Relaxed structures: VSeTe

Biaxial strain was applied to VSeTe in the (0001) plane. Positive strain is tensile. The atoms and the rest of the lattice relaxed, so that the only stress is the imposed one.

VSeTe (P-6m2), -1.2% biaxial strain in the (0001) plane, spin-polarized, relaxed in rev-vdW-DF2 (VASP):
{"group": "P-6m2", "cell": {"a": 3.403, "c": 13.238}, "sites": [["Se", "2g", 0, 0, 0.3815], ["Te", "2h", "1/3", "2/3", 0.1372], ["V", "1a", 0, 0, 0], ["V", "1d", "1/3", "2/3", 0.5]]}

VSeTe (P-6m2), -2.4% biaxial strain in the (0001) plane, spin-polarized, relaxed in rev-vdW-DF2 (VASP):
{"group": "P-6m2", "cell": {"a": 3.361, "c": 13.389}, "sites": [["Se", "2g", 0, 0, 0.382], ["Te", "2h", "1/3", "2/3", 0.1377], ["V", "1a", 0, 0, 0], ["V", "1d", "1/3", "2/3", 0.5]]}

VSeTe (P-6m2), -3.6% biaxial strain in the (0001) plane, spin-polarized, relaxed in rev-vdW-DF2 (VASP):
{"group": "P-6m2", "cell": {"a": 3.32, "c": 13.487}, "sites": [["Se", "2g", 0, 0, 0.382], ["Te", "2h", "1/3", "2/3", 0.1385], ["V", "1a", 0, 0, 0], ["V", "1d", "1/3", "2/3", 0.5]]}

VSeTe (P-6m2), -3.6% biaxial strain in the (0001) plane, other dimensions held, spin-polarized, relaxed in rev-vdW-DF2 (VASP):
{"group": "P-6m2", "cell": {"a": 3.32, "c": 13.059}, "sites": [["Se", "2g", 0, 0, 0.379], ["Te", "2h", "1/3", "2/3", 0.142], ["V", "1a", 0, 0, 0], ["V", "1d", "1/3", "2/3", 0.5]]}
